Crystal record: FeIrNi (Imm2)

This crystal was built from FeCoNi (Imm2; itself made from Ni by substitution) by replacing Co by Ir.

How was it computed?
VASP relaxed the cell in PBEsol, with PBE PAW potentials (Fe, Ni, Ir), a 450 eV cutoff, Gaussian smearing of 0.1 eV. A copy was also relaxed with the machine-learned potential MACE-MPA-0.

Computing times, on virtual CPUs of a shared Intel Xeon server
Method | k-points | One run
PBEsol (VASP) | 15×15×15 | 91 s on 1 CPU
MACE-MPA-0 | n/a | under 1 s on 1 CPU
One run is the wall time to compute the 3-atom cell from scratch, at fixed geometry with those k-points, plus any analysis of its bands, orbitals and charges, which differs between methods.

The properties listed below are for a state without spin. A further run found that under PBEsol a magnetic state lies lower, so the missing moment comes from the set-up and isn't that functional's prediction. Bulk FeIrNi was computed without spin, since parallel spins gain little or nothing in it. At its relaxed geometry under PBEsol, an antiparallel start keeps its moments and ends about 20 meV per magnetic atom lower, so the moment, gap and stability given are not the ground state's. The Fermi velocity is from interpolated bands, which at times puts it 10 to 20% too low. The density of states is a broadened average over interpolated bands, and can be 20% or more from the value at the Fermi level itself.

Where are the atoms?
The crystal is orthorhombic (Imm2). Its primitive cell in extended XYZ format, in Å:
3
Lattice="-2.5995 0 0 0 3.522 0 1.2998 -1.761 -3.7713" pbc="T T T"
Fe 0 0 -2.505
Ir -1.3 1.761 -1.278
Ni -1.3 1.761 -3.76

What does the calculation predict?
Property | PBEsol | MACE-MPA-0
Formation energy (eV/atom) | −0.006 | −0.015
Volume per atom (Å³) | 11.51 | 12.53
Bulk modulus (GPa) | n/a | 229
Density of states at E_F (states/eV per atom) | 1.24 | n/a
Mean Fermi velocity (10⁵ m/s) | 2.8 | n/a

It has no band gap in PBEsol, and the states at the Fermi level are mainly Fe d, Ni d and Ir d.

What is known of its stability?
At 0 K, MACE-MPA-0 finds no imaginary vibration in a supercell of 48 atoms.